Relaxed structures: MgNi2O3

The Mg and Ni atoms of MgNi2O3 were arranged in different patterns on the sites that they share. All patterns used one cell of 12 atoms with 6 of these sites, and the atoms and the lattice relaxed.

MgNi2O3 (Immm), spin-polarized, not the ground state, relaxed in HSE06 (VASP):
{"group": "Immm", "cell": {"a": 2.969, "b": 4.196, "c": 8.862}, "sites": [["Mg", "2a", 0, 0, 0], ["Ni", "4i", 0, 0, 0.3321], ["O", "2d", 0, 0.5, 0], ["O", "4j", 0, 0.5, 0.3337]]}

MgNi2O3 (C2/c), spin-polarized, not the ground state, relaxed in PBEsol (VASP):
{"group": "C2/c", "cell": {"a": 5.082, "b": 8.803, "c": 5.131, "beta": 109.91}, "sites": [["Mg", "4e", 0, 0.0859, 0.75], ["Ni", "4e", 0, 0.2524, 0.25], ["Ni", "4e", 0, 0.4166, 0.75], ["O", "4c", 0.25, 0.25, 0], ["O", "8f", 0.2485, 0.4169, 0.4996]]}

MgNi2O3 (C2/c), spin-polarized, not the ground state, relaxed in r2SCAN (VASP):
{"group": "C2/c", "cell": {"a": 5.113, "b": 8.882, "c": 5.134, "beta": 109.42}, "sites": [["Mg", "4e", 0, 0.0856, 0.75], ["Ni", "4e", 0, 0.2524, 0.25], ["Ni", "4e", 0, 0.4169, 0.75], ["O", "4c", 0.25, 0.25, 0], ["O", "8f", 0.2489, 0.0828, 0.4998]]}

MgNi2O3 (C2/m), spin-polarized, relaxed in HSE06 (VASP):
{"group": "C2/m", "cell": {"a": 5.139, "b": 8.902, "c": 5.12, "beta": 109.56}, "sites": [["Mg", "4g", 0, 0.3331, 0], ["Ni", "2a", 0, 0, 0], ["Ni", "2d", 0, 0.5, 0.5], ["Ni", "4h", 0, 0.1652, 0.5], ["O", "4i", 0.249, 0.5, 0.2487], ["O", "8j", 0.2499, 0.1669, 0.2488]]}

MgNi2O3 (C2/m), spin-polarized, relaxed in PBEsol (VASP) (doubtful):
{"group": "C2/m", "cell": {"a": 5.108, "b": 8.848, "c": 5.048, "beta": 109.62}, "sites": [["Mg", "4g", 0, 0.3334, 0], ["Ni", "2a", 0, 0, 0], ["Ni", "2d", 0, 0.5, 0.5], ["Ni", "4h", 0, 0.1661, 0.5], ["O", "4i", 0.249, 0, 0.7523], ["O", "8j", 0.2496, 0.1661, 0.2519]]}
